Cd2Gd (Fd-3m)

This crystal was modelled from Mg2Gd (Fd-3m) by replacing Mg by Cd.

Method
We optimised the atoms and lattice with plane-wave PBEsol in VASP, keeping the symmetry. We then ran rSCAN (VASP) on the result. For comparison we relaxed it with the machine-learned potential SevenNet-0.

Computing times, on virtual CPUs of a shared Intel Xeon server
Method | k-points | One run
PBEsol (VASP) | 7×7×7 | 2.4 min on 6 CPUs
rSCAN (VASP) | 7×7×7 | 15 min on 2 CPUs
SevenNet-0 | n/a | under 1 s on 1 CPU
One run is the wall time to compute the 6-atom cell from scratch, at fixed geometry with those k-points, plus any analysis of its bands, orbitals and charges, which differs between methods.

PBEsol: Without U the 4f levels lie too near the Fermi level. rSCAN: Without U the 4f levels lie too near the Fermi level. The density of states is a broadened average over interpolated bands, and can be 20% or more from the value at the Fermi level itself. Bulk Cd2Gd was computed with parallel spins. At its relaxed geometry under PBEsol, one antiparallel start ends within 15 meV per magnetic atom, so the true order is left open.

Properties
Property | PBEsol | SevenNet-0 | rSCAN
Formation energy (eV/atom) | −0.321 | −0.284 | n/a
Spin moment per atom (μB) | 2.48 | n/a | 2.56
Volume per atom (Å³) | 23.47 | 24.80 | n/a
Bulk modulus (GPa) | n/a | 44 | n/a
Density of states at E_F (states/eV per atom) | 1.07 | n/a | 0.91

It has no band gap in PBEsol, and the states at the Fermi level are mainly Gd f and Gd d.

Stability
At 0 K, SevenNet-0 finds no imaginary vibration in a supercell of 48 atoms.

Structure
The crystal is cubic (Fd-3m). Its primitive cell in fractional coordinates:
a, b, c = 5.84, 5.84, 5.84 Å; α, β, γ = 60°, 60°, 60°
Cd 0.125 0.125 0.125
Cd 0.625 0.125 0.125
Cd 0.125 0.625 0.125
Cd 0.125 0.125 0.625
Gd 0.5 0.5 0.5
Gd 0.75 0.75 0.75